Relaxed structures: RuRhZnSn

In RuRhZnSn, one Zn atom in 8 was replaced by Al, Ga or Ag. All runs used one cell of 32 atoms, in which the atoms and the lattice relaxed.

RuRhZnSn (F-43m), relaxed in PBEsol:
{"group": "F-43m", "cell": {"a": 6.171}, "sites": [["Rh", "4b", 0, 0, 0.5], ["Ru", "4a", 0, 0, 0], ["Sn", "4c", 0.25, 0.25, 0.25], ["Zn", "4d", 0.25, 0.25, 0.75]]}

RuRhZnSn (F-43m), relaxed in HSE06:
{"group": "F-43m", "cell": {"a": 6.183}, "sites": [["Rh", "4b", 0, 0, 0.5], ["Ru", "4a", 0, 0, 0], ["Sn", "4c", 0.25, 0.25, 0.25], ["Zn", "4d", 0.25, 0.25, 0.75]]}

RuRhZnSn (F-43m), relaxed in HISS:
{"group": "F-43m", "cell": {"a": 6.155}, "sites": [["Rh", "4b", 0, 0, 0.5], ["Ru", "4a", 0, 0, 0], ["Sn", "4c", 0.25, 0.25, 0.25], ["Zn", "4d", 0.25, 0.25, 0.75]]}

Al substituting for Zn in RuRhZnSn (F-43m), 1 in 8, relaxed in r2SCAN:
{"group": "F-43m", "cell": {"a": 12.39}, "sites": [["Al", "4d", 0.25, 0.25, 0.75], ["Rh", "16e", 0.1244, 0.1244, 0.3756], ["Rh", "16e", 0.1264, 0.1264, 0.8736], ["Ru", "16e", 0.1245, 0.1245, 0.1245], ["Ru", "16e", 0.1263, 0.1263, 0.6263], ["Sn", "4a", 0, 0, 0], ["Sn", "4b", 0, 0, 0.5], ["Sn", "24g", 0.0013, 0.25, 0.25], ["Zn", "4c", 0.25, 0.25, 0.25], ["Zn", "24f", 0, 0, 0.2499]]}

Al substituting for Zn in RuRhZnSn (F-43m), 1 in 8, relaxed in PBEsol:
{"group": "F-43m", "cell": {"a": 12.344}, "sites": [["Al", "4d", 0.25, 0.25, 0.75], ["Rh", "16e", 0.1244, 0.1244, 0.3756], ["Rh", "16e", 0.1263, 0.1263, 0.8737], ["Ru", "16e", 0.1245, 0.1245, 0.1245], ["Ru", "16e", 0.1262, 0.1262, 0.6262], ["Sn", "4a", 0, 0, 0], ["Sn", "4b", 0, 0, 0.5], ["Sn", "24g", 0.0013, 0.25, 0.25], ["Zn", "4c", 0.25, 0.25, 0.25], ["Zn", "24f", 0, 0, 0.2499]]}

Al substituting for Zn in RuRhZnSn (F-43m), 1 in 8, relaxed in HSE06:
{"group": "F-43m", "cell": {"a": 12.363}, "sites": [["Al", "4d", 0.25, 0.25, 0.75], ["Rh", "16e", 0.1244, 0.1244, 0.3756], ["Rh", "16e", 0.1267, 0.1267, 0.8733], ["Ru", "16e", 0.1245, 0.1245, 0.1245], ["Ru", "16e", 0.1267, 0.1267, 0.6267], ["Sn", "4a", 0, 0, 0], ["Sn", "4b", 0, 0, 0.5], ["Sn", "24g", 0.0015, 0.25, 0.25], ["Zn", "4c", 0.25, 0.25, 0.25], ["Zn", "24f", 0, 0, 0.2499]]}

Ga substituting for Zn in RuRhZnSn (F-43m), 1 in 8, relaxed in r2SCAN:
{"group": "F-43m", "cell": {"a": 12.395}, "sites": [["Ga", "4d", 0.25, 0.25, 0.75], ["Rh", "16e", 0.1242, 0.1242, 0.3758], ["Rh", "16e", 0.1261, 0.1261, 0.8739], ["Ru", "16e", 0.1246, 0.1246, 0.1246], ["Ru", "16e", 0.1268, 0.1268, 0.6268], ["Sn", "4a", 0, 0, 0], ["Sn", "4b", 0, 0, 0.5], ["Sn", "24g", 0.002, 0.25, 0.25], ["Zn", "4c", 0.25, 0.25, 0.25], ["Zn", "24f", 0, 0, 0.25]]}

Ga substituting for Zn in RuRhZnSn (F-43m), 1 in 8, relaxed in PBEsol:
{"group": "F-43m", "cell": {"a": 12.348}, "sites": [["Ga", "4d", 0.25, 0.25, 0.75], ["Rh", "16e", 0.1241, 0.1241, 0.3759], ["Rh", "16e", 0.126, 0.126, 0.874], ["Ru", "16e", 0.1246, 0.1246, 0.1246], ["Ru", "16e", 0.1268, 0.1268, 0.6268], ["Sn", "4a", 0, 0, 0], ["Sn", "4b", 0, 0, 0.5], ["Sn", "24g", 0.002, 0.25, 0.25], ["Zn", "4c", 0.25, 0.25, 0.25], ["Zn", "24f", 0, 0, 0.25]]}

Ga substituting for Zn in RuRhZnSn (F-43m), 1 in 8, relaxed in HSE06:
{"group": "F-43m", "cell": {"a": 12.369}, "sites": [["Ga", "4d", 0.25, 0.25, 0.75], ["Rh", "16e", 0.1243, 0.1243, 0.3757], ["Rh", "16e", 0.1263, 0.1263, 0.8737], ["Ru", "16e", 0.1246, 0.1246, 0.1246], ["Ru", "16e", 0.1269, 0.1269, 0.6269], ["Sn", "4a", 0, 0, 0], ["Sn", "4b", 0, 0, 0.5], ["Sn", "24g", 0.0021, 0.25, 0.25], ["Zn", "4c", 0.25, 0.25, 0.25], ["Zn", "24f", 0, 0, 0.25]]}

Ag substituting for Zn in RuRhZnSn (F-43m), 1 in 8, relaxed in r2SCAN:
{"group": "F-43m", "cell": {"a": 12.427}, "sites": [["Ag", "4d", 0.25, 0.25, 0.75], ["Rh", "16e", 0.1222, 0.1222, 0.8778], ["Rh", "16e", 0.1256, 0.1256, 0.3744], ["Ru", "16e", 0.1227, 0.1227, 0.6227], ["Ru", "16e", 0.1257, 0.1257, 0.1257], ["Sn", "4a", 0, 0, 0], ["Sn", "4b", 0, 0, 0.5], ["Sn", "24g", 0.0009, 0.25, 0.75], ["Zn", "4c", 0.25, 0.25, 0.25], ["Zn", "24f", 0, 0, 0.2501]]}

Ag substituting for Zn in RuRhZnSn (F-43m), 1 in 8, relaxed in PBEsol:
{"group": "F-43m", "cell": {"a": 12.375}, "sites": [["Ag", "4d", 0.25, 0.25, 0.75], ["Rh", "16e", 0.1223, 0.1223, 0.8777], ["Rh", "16e", 0.1255, 0.1255, 0.3745], ["Ru", "16e", 0.1228, 0.1228, 0.6228], ["Ru", "16e", 0.1257, 0.1257, 0.1257], ["Sn", "4a", 0, 0, 0], ["Sn", "4b", 0, 0, 0.5], ["Sn", "24g", 0.001, 0.25, 0.75], ["Zn", "4c", 0.25, 0.25, 0.25], ["Zn", "24f", 0, 0, 0.2501]]}

Ag substituting for Zn in RuRhZnSn (F-43m), 1 in 8, relaxed in HSE06:
{"group": "F-43m", "cell": {"a": 12.401}, "sites": [["Ag", "4d", 0.25, 0.25, 0.75], ["Rh", "16e", 0.1222, 0.1222, 0.8778], ["Rh", "16e", 0.1255, 0.1255, 0.3745], ["Ru", "16e", 0.1227, 0.1227, 0.6227], ["Ru", "16e", 0.1256, 0.1256, 0.1256], ["Sn", "4a", 0, 0, 0], ["Sn", "4b", 0, 0, 0.5], ["Sn", "24g", 0.001, 0.25, 0.75], ["Zn", "4c", 0.25, 0.25, 0.25], ["Zn", "24f", 0, 0, 0.2502]]}

Ag substituting for Zn in RuRhZnSn (F-43m), 1 in 8, relaxed in HISS:
{"group": "F-43m", "cell": {"a": 12.346}, "sites": [["Ag", "4d", 0.25, 0.25, 0.75], ["Rh", "16e", 0.1222, 0.1222, 0.8778], ["Rh", "16e", 0.1255, 0.1255, 0.3745], ["Ru", "16e", 0.1227, 0.1227, 0.6227], ["Ru", "16e", 0.1256, 0.1256, 0.1256], ["Sn", "4a", 0, 0, 0], ["Sn", "4b", 0, 0, 0.5], ["Sn", "24g", 0.0009, 0.25, 0.75], ["Zn", "4c", 0.25, 0.25, 0.25], ["Zn", "24f", 0, 0, 0.2502]]}
